Crystal record: SnCd4SeTe4 (I4/mmm)

This crystal was built from SnGe4SeTe4 (I4/mmm; itself made from GeTe by substitution) by replacing Ge by Cd.

We optimised the atoms and lattice with plane-wave r2SCAN in VASP, keeping the symmetry. For comparison we relaxed it with PBEsol (VASP) and the machine-learned potential PET-MAD-S 1.6.

Computing times, on virtual CPUs of a shared AMD EPYC server
Method | k-points | One run
r2SCAN (VASP) | 8×8×8 | 5 min on 16 CPUs
PBEsol (VASP) | 8×8×8 | 4.5 min on 2 CPUs
HSE06 (VASP) | 4×4×4 | 29 min on 16 CPUs
PET-MAD-S 1.6 | n/a | under 1 s on 1 CPU
One run is the wall time to compute the 10-atom cell from scratch, at fixed geometry with those k-points, plus any analysis of its bands, orbitals and charges, which differs between methods.

The density of states is a broadened average over interpolated bands, and can be 20% or more from the value at the Fermi level itself.

The crystal is tetragonal (I4/mmm). Its primitive cell in POSCAR format:
SnCd4SeTe4
1.0
0 -4.2802 0
-4.2802 0 0
2.1401 -2.1401 -15.2328
Cd Se Sn Te
4 1 1 4
Direct
0.9032 0.0968 0.1936
0.2977 0.7023 0.4046
0.7023 0.2977 0.5954
0.0968 0.9032 0.8064
0 0 0
0.5 0.5 0
0.8014 0.1986 0.3971
0.1986 0.8014 0.6029
0.6007 0.3993 0.7985
0.3993 0.6007 0.2015

At 0 K, PET-MAD-S 1.6 finds it unstable, with imaginary vibration at the zone centre (down to 58i cm⁻¹).

Property | Method and value
Formation energy (eV/atom) | r2SCAN gives −0.405, PBEsol gives −0.303, PET-MAD-S 1.6 gives −0.423
Volume per atom (Å³) | r2SCAN gives 27.91, PBEsol gives 26.82, PET-MAD-S 1.6 gives 27.93
Bulk modulus (GPa) | PET-MAD-S 1.6 gives 50
Density of states at E_F (states/eV per atom) | r2SCAN gives 0.21, PBEsol gives 0.27

It has no band gap in r2SCAN.